Relaxed structures: Hf2PdAs4

Shear strain was applied to Hf2PdAs4 between [110] and [001]. The strain is the decrease of the right angle between them, in hundredths of a radian. Indices refer to the conventional cell of the ordered crystal (P-4m2). Only the atoms relaxed in the strained cells.

Hf2PdAs4 (P-4m2), +0.75% shear strain between [110] and [001], relaxed in r2SCAN (VASP):
{"group": "C2", "cell": {"a": 5.311, "b": 5.311, "c": 9.223, "beta": 90.43}, "sites": [["As", "2b", 0, 0.0003, 0.5], ["As", "2b", 0, 0.4997, 0.5], ["As", "4c", 0.2492, 0.7493, 0.1735], ["Hf", "4c", 0.2498, 0.2497, 0.2679], ["Pd", "2a", 0, 0.0018, 0]]}

Hf2PdAs4 (P-4m2), +0.75% shear strain between [110] and [001], relaxed in PBEsol (VASP):
{"group": "C2", "cell": {"a": 5.305, "b": 5.305, "c": 9.05, "beta": 90.43}, "sites": [["As", "2b", 0, 0.0004, 0.5], ["As", "2b", 0, 0.4997, 0.5], ["As", "4c", 0.2492, 0.7493, 0.174], ["Hf", "4c", 0.2499, 0.2498, 0.2662], ["Pd", "2a", 0, 0.0017, 0]]}

Hf2PdAs4 (P-4m2), +1.5% shear strain between [110] and [001], relaxed in r2SCAN (VASP):
{"group": "C2", "cell": {"a": 5.311, "b": 5.311, "c": 9.223, "beta": 90.86}, "sites": [["As", "2b", 0, 0.0007, 0.5], ["As", "2b", 0, 0.4995, 0.5], ["As", "4c", 0.2483, 0.7486, 0.1735], ["Hf", "4c", 0.2496, 0.2495, 0.2679], ["Pd", "2a", 0, 0.0036, 0]]}

Hf2PdAs4 (P-4m2), +1.5% shear strain between [110] and [001], relaxed in PBEsol (VASP):
{"group": "C2", "cell": {"a": 5.305, "b": 5.305, "c": 9.05, "beta": 90.86}, "sites": [["As", "2b", 0, 0.0008, 0.5], ["As", "2b", 0, 0.4995, 0.5], ["As", "4c", 0.2484, 0.7487, 0.174], ["Hf", "4c", 0.2497, 0.2496, 0.2662], ["Pd", "2a", 0, 0.0033, 0]]}

Hf2PdAs4 (P-4m2), +2.25% shear strain between [110] and [001], relaxed in r2SCAN (VASP):
{"group": "C2", "cell": {"a": 5.311, "b": 5.311, "c": 9.224, "beta": 91.29}, "sites": [["As", "2b", 0, 0.001, 0.5], ["As", "2b", 0, 0.4992, 0.5], ["As", "4c", 0.2475, 0.748, 0.1735], ["Hf", "4c", 0.2493, 0.2492, 0.2679], ["Pd", "2a", 0, 0.0054, 0]]}

Hf2PdAs4 (P-4m2), +2.25% shear strain between [110] and [001], relaxed in PBEsol (VASP):
{"group": "C2", "cell": {"a": 5.305, "b": 5.305, "c": 9.05, "beta": 91.29}, "sites": [["As", "2b", 0, 0.0011, 0.5], ["As", "2b", 0, 0.4992, 0.5], ["As", "4c", 0.2476, 0.748, 0.174], ["Hf", "4c", 0.2496, 0.2494, 0.2662], ["Pd", "2a", 0, 0.005, 0]]}
